Computed properties of NbVAu8 (Cmmm)

This crystal was modelled from NbAu4 (I4/mmm) by replacing 50% of the Nb by V in an ordered pattern.

How was it computed?
r2SCAN: meta-GGA DFT (our DFT code), gave the structure
HSE06: hybrid DFT (our DFT code), relaxed for itself
PBEsol: plane-wave DFT (our DFT code), relaxed for itself
PET-OMat-S: machine-learned potential, relaxed for itself

Computing times, on virtual CPUs of a shared AMD EPYC server
Method | k-points | One run
r2SCAN (our DFT code) | 7×7×7 | 2 min on 2 CPUs
PBEsol (our DFT code) | 7×7×7 | 1.9 min on 1 CPU
r2SCAN+SOC (VASP) | 7×7×7 | not given
TM (VASP) | 7×7×7 | not given
r2SCAN+D3(BJ)-ATM (our DFT code) | 7×7×7 | 78 s on 2 CPUs
HSE06 (our DFT code) | 7×7×7 | 88 s on 16 CPUs
HISS (our DFT code) | 7×7×7 | 1.7 min on 16 CPUs
PET-OMat-S | n/a | under 1 s on 1 CPU
One run is the wall time to compute the 10-atom cell from scratch, at fixed geometry with those k-points, plus any analysis of its bands, orbitals and charges, which differs between methods.

r2SCAN tends to overstate a metal's moments. HSE06 tends to make a metal's bands too wide and its moments too large, so a GGA is often nearer to measurement. The density of states is a broadened average over interpolated bands, and can be 20% or more from the value at the Fermi level itself. The spins were started parallel, and another order may lie lower.

Where are the atoms?
{"space_group": "Cmmm (No. 65)", "abc_angstrom": [4.131, 20.237, 4.125], "angles": [90, 90, 90], "sites": [["V", "2a", 0, 0, 0], ["Nb", "2c", 0, 0.5, 0.5], ["Au", "4i", 0, 0.199, 0], ["Au", "4j", 0, 0.3009, 0.5], ["Au", "4i", 0, 0.4049, 0], ["Au", "4j", 0, 0.0949, 0.5]]}

What does the calculation predict?
Property | r2SCAN | HSE06 | PBEsol | PET-OMat-S
Formation energy (eV/atom) | −0.082 | −0.102 | −0.064 | −0.056
Spin moment per atom (μB) | 0.11 | 0.12 | 0.04 | n/a
Volume per atom (Å³) | 17.24 | 17.31 | 16.61 | 17.50
Bulk modulus (GPa) | n/a | n/a | 178 | 138
Density of states within 0.4 eV of E_F (states/eV per atom) | 0.44 | 0.32 | 0.56 | n/a

It has no band gap in r2SCAN. It has none in HSE06 or HISS either.

What is known of its stability?
At 0 K, r2SCAN finds no imaginary vibration at the zone centre. Its r2SCAN energy of mixing from NbAu4 and VAu4 in the I4/mmm structure is −25 meV/atom.